Crystal record: Pb2TlTaO6 (Fm-3m)

The starting structure is that of ScPb2TaO6 (Fm-3m), with Sc replaced by Tl.

Method
We optimised the atoms and lattice with plane-wave PBE in GPAW, keeping the symmetry. We then ran the hybrid HSE06 (VASP) on the result. For comparison we relaxed it with the machine-learned potential SevenNet-l3i5.

Computing times, on virtual CPUs of a shared server
Method | k-points | One run
PBE (GPAW) | 5×5×5 | 3.4 min on 2 CPUs
r2SCAN (VASP) | 5×5×5 | not given
HSE06 (VASP) | 3×3×3 | not given
SevenNet-l3i5 | n/a | 1.2 s on 1 CPU
One run is the wall time to compute the 10-atom cell from scratch, at fixed geometry with those k-points, plus any analysis of its bands, orbitals and charges, which differs between methods.

A machine-learned potential finds that this structure, once disturbed, distorts and gains at least 82 meV per atom. Spin-orbit coupling is left out of the properties listed below, though the crystal holds Pb and Tl.

Properties
Property | PBE | HSE06 | SevenNet-l3i5
Band gap (eV) | 2.08 | 3.29 | n/a
Formation energy (eV/atom) | −1.500 | n/a | −1.545
Volume per atom (Å³) | 14.87 | n/a | 14.95
Harmonic-mean electron mass (m_e) | 0.282 | n/a | n/a

In PBE the valence edge is mainly O p.

Stability
At 0 K, SevenNet-l3i5 finds it unstable, with imaginary vibration at the zone centre (down to 188i cm⁻¹).

Structure
The crystal is cubic (Fm-3m). Its primitive cell in JSON:
{"lattice_angstrom": [[0.0, 4.2049, 4.2049], [4.2049, 0.0, 4.2049], [4.2049, 4.2049, 0.0]], "species": ["O", "O", "O", "O", "O", "O", "Ta", "Tl", "Pb", "Pb"], "fractional": [[0.2635, 0.2635, 0.7365], [0.7365, 0.7365, 0.2635], [0.7365, 0.2635, 0.7365], [0.2635, 0.7365, 0.2635], [0.2635, 0.7365, 0.7365], [0.7365, 0.2635, 0.2635], [0.5, 0.5, 0.5], [0.0, 0.0, 0.0], [0.25, 0.25, 0.25], [0.75, 0.75, 0.75]]}

Ta has 6 O at 1.99 Å; Tl has 6 O at 2.22 Å.